Computed properties of Ag2CS3 (P21/m)

Ag2CS3 was built from Ag2CO3 (P21/m) by replacing O by S.

Structure relaxed by r2SCAN in our DFT code. Also run on that structure: the hybrid HSE06 (VASP). Relaxed separately: PBEsol (our DFT code) and the machine-learned potential SevenNet-0.

Computing times, on virtual CPUs of a shared AMD EPYC server
Method | k-points | One run
r2SCAN (our DFT code) | 8×3×5 | 2.3 min on 1 CPU
PBEsol (our DFT code) | 8×3×5 | 69 s on 1 CPU
r2SCAN+D4 (our DFT code) | 8×3×5 | 80 s on 1 CPU
HSEsol (our DFT code) | 6×2×4 | 1.8 min on 2 CPUs
HSE06 (VASP) | 6×2×4 | not given
SevenNet-0 | n/a | under 1 s on 1 CPU
One run is the wall time to compute the 12-atom cell from scratch, at fixed geometry with those k-points, plus any analysis of its bands, orbitals and charges, which differs between methods. Semilocal runs correct the energies, forces and stresses of HSEsol (our DFT code) and HSE06 (VASP) for a coarse k-mesh, and a single run's time leaves them out.

The formation energy's elemental references include diamond-cubic C and the S8 molecule. The HSE06 k-mesh is coarse, which can put its gap about 0.05 eV off.

The crystal is monoclinic (P21/m). Its primitive cell in POSCAR format:
Ag2CS3
1.0
4.0429 0 -0.2244
0 11.242 0
-0.593 0 5.5588
C S Ag
2 6 4
Direct
0.8591 0.75 0.721
0.1409 0.25 0.279
0.1252 0.75 0.9916
0.8748 0.25 0.0084
0.2716 0.1208 0.4259
0.7284 0.8792 0.5741
0.7284 0.6208 0.5741
0.2716 0.3792 0.4259
0.1069 0.5674 0.2205
0.8931 0.4326 0.7795
0.8931 0.0674 0.7795
0.1069 0.9326 0.2205

C has 3 S at 1.71 Å.

At 0 K, r2SCAN finds no imaginary vibration at the zone centre. In r2SCAN it is unstable against its elements.

Property | r2SCAN | HSE06 | PBEsol | SevenNet-0
Band gap (eV) | 0.19 | 0.82 | 0.00 | n/a
Formation energy (eV/atom) | 0.067 | n/a | 0.141 | 0.121
Volume per atom (Å³) | 20.93 | n/a | 20.03 | 21.39
Bulk modulus (GPa) | n/a | n/a | 30 | 24
Shear modulus (GPa) | n/a | n/a | 11 | 6
Debye temperature from elasticity (K) | n/a | n/a | 193 | 151

BEEF-vdW in the program VASP disagrees on the volume per atom, giving 23.12 Å³.